Relaxed structures: MgLa2HfO6

In MgLa2HfO6, one O atom in 24 (site 1 of 3) was replaced by N or S. All runs used one cell of 40 atoms, in which the atoms and the lattice relaxed.

N substituting for O (site 1 of 3) in MgLa2HfO6 (P21/c), 1 in 24, spin-polarized, relaxed in HSE06:
40
Lattice="5.6441 5.7757 -0.0003 -5.6765 5.8075 -0.0024 -5.6223 0.0139 8.0464" pbc="T T T"
Hf -2.844 2.912 -0.001
Mg -0.033 11.573 -0.003
O -1.176 1.735 0.39
O -1.749 4.627 0.427
O 3.937 4.584 0.418
O -1.16 7.517 0.424
O -3.384 2.719 1.998
La -0.043 3.158 1.982
O -5.122 5.605 2.024
O 0.56 5.593 2.019
La -2.788 6.047 2.04
La 2.899 6.054 2.023
O -3.379 8.487 1.993
La -0.069 8.949 2.023
O -1.135 1.682 3.569
O -1.656 4.622 3.625
O -1.134 7.486 3.614
O -1.675 10.411 3.608
Mg -2.81 2.898 4.027
Hf -5.668 5.806 4.028
Hf 0.007 5.786 4.017
Mg -2.825 8.692 4.019
O -3.979 1.183 4.424
O -4.001 6.972 4.424
O -4.512 9.906 4.441
O -4.517 4.109 4.466
O -2.236 3.071 6.046
La -8.553 5.544 6.018
La -2.884 5.535 6.031
O -6.236 6.033 6.004
O -0.524 5.985 6.019
La -5.572 8.44 6.026
O -2.26 8.888 6.049
La -5.57 2.62 6.061
O -9.615 7.009 7.609
O -3.966 7.021 7.601
O -4.495 9.863 7.637
N -4.485 4.116 7.677
Mg -5.686 5.844 8.037
Hf -8.433 8.669 8.038

N substituting for O (site 1 of 3) in MgLa2HfO6 (P21/c), 1 in 24, spin-polarized, relaxed in PBEsol:
40
Lattice="5.6243 5.7492 -0.0029 -5.6569 5.7813 -0.003 -5.6042 0.0117 8.0071" pbc="T T T"
Hf -2.834 2.898 -0.002
Mg -0.032 11.524 -0.005
O -1.168 1.725 0.389
O -1.739 4.607 0.426
O 3.925 4.57 0.412
O -1.153 7.482 0.422
O -3.374 2.706 1.991
La -0.046 3.147 1.973
O -5.103 5.582 2.007
O 0.557 5.57 2.001
La -2.775 6.025 2.026
La 2.886 6.026 2.012
O -3.373 8.454 1.987
La -0.069 8.907 2.007
O -1.134 1.676 3.551
O -1.654 4.599 3.602
O -1.139 7.45 3.579
O -1.674 10.36 3.584
Mg -2.802 2.885 4.005
Hf -5.647 5.777 4.005
Hf 0.004 5.764 4.001
Mg -2.816 8.652 4
O -3.96 1.178 4.401
O -4.497 4.087 4.444
O -3.984 6.942 4.403
O -4.498 9.859 4.42
O -2.226 3.052 6.009
La -8.523 5.517 5.986
La -2.88 5.503 5.999
O -6.215 5.997 5.978
O -0.526 5.96 5.992
La -5.558 8.396 5.996
O -2.25 8.846 6.014
La -5.541 2.62 6.053
N -4.471 4.082 7.633
O -9.581 6.966 7.571
O -3.956 6.981 7.559
O -4.488 9.814 7.598
Mg -5.662 5.807 7.995
Hf -8.414 8.634 7.998

N substituting for O (site 1 of 3) in MgLa2HfO6 (P21/c), 1 in 24, spin-polarized, relaxed in r2SCAN:
40
Lattice="5.658 5.7674 -0.0031 -5.6908 5.7995 0 -5.6399 0.0138 8.0515" pbc="T T T"
Hf -2.851 2.908 0
Mg -0.034 11.559 -0.003
O -1.182 1.726 0.379
O -1.746 4.62 0.412
O 3.954 4.578 0.401
O -1.165 7.501 0.413
O -3.375 2.733 2.004
La -0.039 3.138 1.987
O -5.154 5.616 2.022
O 0.542 5.6 2.014
La -2.802 6.025 2.038
La 2.898 6.031 2.023
O -3.372 8.493 2
La -0.063 8.922 2.022
O -1.147 1.679 3.587
O -1.659 4.608 3.637
O -1.146 7.473 3.628
O -1.678 10.389 3.623
Mg -2.82 2.895 4.028
Hf -5.683 5.798 4.032
Hf 0.005 5.778 4.019
Mg -2.835 8.68 4.022
O -3.994 1.189 4.413
O -4.016 6.971 4.416
O -4.52 9.893 4.428
O -4.521 4.105 4.453
O -2.261 3.046 6.044
La -2.888 5.541 6.035
La -8.57 5.552 6.023
O -6.237 6.008 6.014
O -0.51 5.959 6.025
La -5.598 8.443 6.031
O -2.286 8.859 6.048
La -5.592 2.635 6.066
O -9.647 6.997 7.633
O -3.986 7.009 7.623
N -4.494 4.111 7.686
O -4.51 9.853 7.656
Mg -5.702 5.833 8.042
Hf -8.461 8.658 8.045

S substituting for O (site 1 of 3) in MgLa2HfO6 (P21/c), 1 in 24, relaxed in HSE06:
40
Lattice="5.6526 5.8127 0.0005 -5.7596 5.9174 0.0303 -5.6905 0.0735 8.103" pbc="T T T"
Hf -2.864 2.982 0.029
Mg -5.728 5.896 0.042
Mg -0.187 6.085 0.087
O -1.217 1.749 0.397
O 4.038 4.562 0.494
O -1.85 4.758 0.454
O -1.169 7.678 0.537
O -3.417 2.759 2.02
La 2.882 6.073 1.973
O -3.465 8.57 2.037
La -0.056 3.138 2.054
O 0.491 5.723 2.069
O -5.218 5.753 2.091
La -2.895 6.136 2.087
La -0.083 9.13 2.099
O -1.184 1.695 3.562
O -1.732 4.704 3.689
O -1.195 7.582 3.721
O -1.776 10.564 3.665
Hf -0.025 5.824 4.011
Mg -2.931 8.837 4.041
Mg -2.853 2.932 4.07
Hf -5.798 5.936 4.113
O -4.63 4.205 4.445
O -4.647 10.045 4.437
O -4.051 1.223 4.482
O -4.105 7.093 4.479
La -5.763 2.575 5.907
La -2.899 5.678 6.002
O -2.234 3.156 6.113
La -8.685 5.679 6.11
O -0.55 6.011 6.07
O -6.405 6.273 6.064
La -5.63 8.62 6.103
O -2.396 9.039 6.096
O -4.068 7.219 7.626
S -4.661 4.271 7.709
O -9.651 7.119 7.746
O -4.593 10.035 7.738
Hf -8.473 8.799 8.129

S substituting for O (site 1 of 3) in MgLa2HfO6 (P21/c), 1 in 24, relaxed in PBEsol:
40
Lattice="5.6303 5.7863 0.0013 -5.7381 5.8918 0.0326 -5.6697 0.076 8.0613" pbc="T T T"
Hf -2.852 2.967 0.03
Mg -5.705 5.876 0.046
Mg -0.188 6.058 0.083
O -1.206 1.737 0.389
O 4.023 4.544 0.496
O -1.837 4.736 0.458
O -1.164 7.649 0.551
O -3.406 2.743 2.015
La -0.063 3.133 2.04
O 0.492 5.7 2.048
La 2.87 6.045 1.965
O -3.464 8.536 2.029
O -5.199 5.736 2.083
La -2.884 6.115 2.081
La -0.084 9.095 2.094
O -1.182 1.691 3.543
O -1.773 10.516 3.648
O -1.729 4.681 3.666
O -1.197 7.55 3.7
Hf -0.027 5.798 3.989
Mg -2.922 8.797 4.023
Mg -2.846 2.922 4.053
Hf -5.775 5.913 4.098
O -4.607 4.185 4.429
O -4.625 10.002 4.418
O -4.034 1.221 4.46
O -4.086 7.066 4.461
La -5.741 2.561 5.88
La -2.887 5.654 5.975
O -0.545 5.974 6.043
O -6.385 6.248 6.045
O -2.223 3.148 6.077
La -8.658 5.651 6.075
La -5.61 8.587 6.075
O -2.386 8.998 6.063
O -4.059 7.183 7.581
S -4.644 4.252 7.668
O -9.616 7.086 7.704
O -4.579 9.995 7.704
Hf -8.446 8.764 8.088
